Relaxed structures: TiTaMoRh

In TiTaMoRh, every Mo atom was replaced by V, Nb or W. Each began in the structure of TiTaMoRh, and the atoms and the lattice relaxed within its symmetry.

TiTaMoRh (F-43m), relaxed in LDA (GPAW):
{"group": "F-43m", "cell": {"a": 6.211}, "sites": [["Mo", "4c", 0.25, 0.25, 0.25], ["Rh", "4d", 0.25, 0.25, 0.75], ["Ta", "4b", 0, 0, 0.5], ["Ti", "4a", 0, 0, 0]]}

TiTaVRh (F-43m), relaxed in PBEsol (our DFT code):
{"group": "F-43m", "cell": {"a": 6.184}, "sites": [["Rh", "4d", 0.25, 0.25, 0.75], ["Ta", "4b", 0, 0, 0.5], ["Ti", "4a", 0, 0, 0], ["V", "4c", 0.25, 0.25, 0.25]]}

TiTaVRh (F-43m), relaxed in LDA (GPAW):
{"group": "F-43m", "cell": {"a": 6.133}, "sites": [["Rh", "4d", 0.25, 0.25, 0.75], ["Ta", "4b", 0, 0, 0.5], ["Ti", "4a", 0, 0, 0], ["V", "4c", 0.25, 0.25, 0.25]]}

TiTaNbRh (F-43m), relaxed in LDA (GPAW):
{"group": "F-43m", "cell": {"a": 6.267}, "sites": [["Nb", "4c", 0.25, 0.25, 0.25], ["Rh", "4d", 0.25, 0.25, 0.75], ["Ta", "4b", 0, 0, 0.5], ["Ti", "4a", 0, 0, 0]]}

TiTaWRh (F-43m), relaxed in r2SCAN (our DFT code):
{"group": "F-43m", "cell": {"a": 6.315}, "sites": [["Rh", "4d", 0.25, 0.25, 0.75], ["Ta", "4b", 0, 0, 0.5], ["Ti", "4a", 0, 0, 0], ["W", "4c", 0.25, 0.25, 0.25]]}

TiTaWRh (F-43m), relaxed in PBEsol (our DFT code):
{"group": "F-43m", "cell": {"a": 6.277}, "sites": [["Rh", "4d", 0.25, 0.25, 0.75], ["Ta", "4b", 0, 0, 0.5], ["Ti", "4a", 0, 0, 0], ["W", "4c", 0.25, 0.25, 0.25]]}

TiTaWRh (F-43m), relaxed in LDA (GPAW):
{"group": "F-43m", "cell": {"a": 6.229}, "sites": [["Rh", "4d", 0.25, 0.25, 0.75], ["Ta", "4b", 0, 0, 0.5], ["Ti", "4a", 0, 0, 0], ["W", "4c", 0.25, 0.25, 0.25]]}

TiTaNbRh (F-43m), held on the lattice of TiTaMoRh, relaxed in r2SCAN (our DFT code):
{"group": "F-43m", "cell": {"a": 6.299}, "sites": [["Nb", "4c", 0.25, 0.25, 0.25], ["Rh", "4d", 0.25, 0.25, 0.75], ["Ta", "4b", 0, 0, 0.5], ["Ti", "4a", 0, 0, 0]]}

TiTaNbRh (F-43m), held on the lattice of TiTaMoRh, relaxed in PBEsol (our DFT code):
{"group": "F-43m", "cell": {"a": 6.258}, "sites": [["Nb", "4c", 0.25, 0.25, 0.25], ["Rh", "4d", 0.25, 0.25, 0.75], ["Ta", "4b", 0, 0, 0.5], ["Ti", "4a", 0, 0, 0]]}

TiTaNbRh (F-43m), held on the lattice of TiTaMoRh, relaxed in LDA (GPAW):
{"group": "F-43m", "cell": {"a": 6.211}, "sites": [["Nb", "4c", 0.25, 0.25, 0.25], ["Rh", "4d", 0.25, 0.25, 0.75], ["Ta", "4b", 0, 0, 0.5], ["Ti", "4a", 0, 0, 0]]}
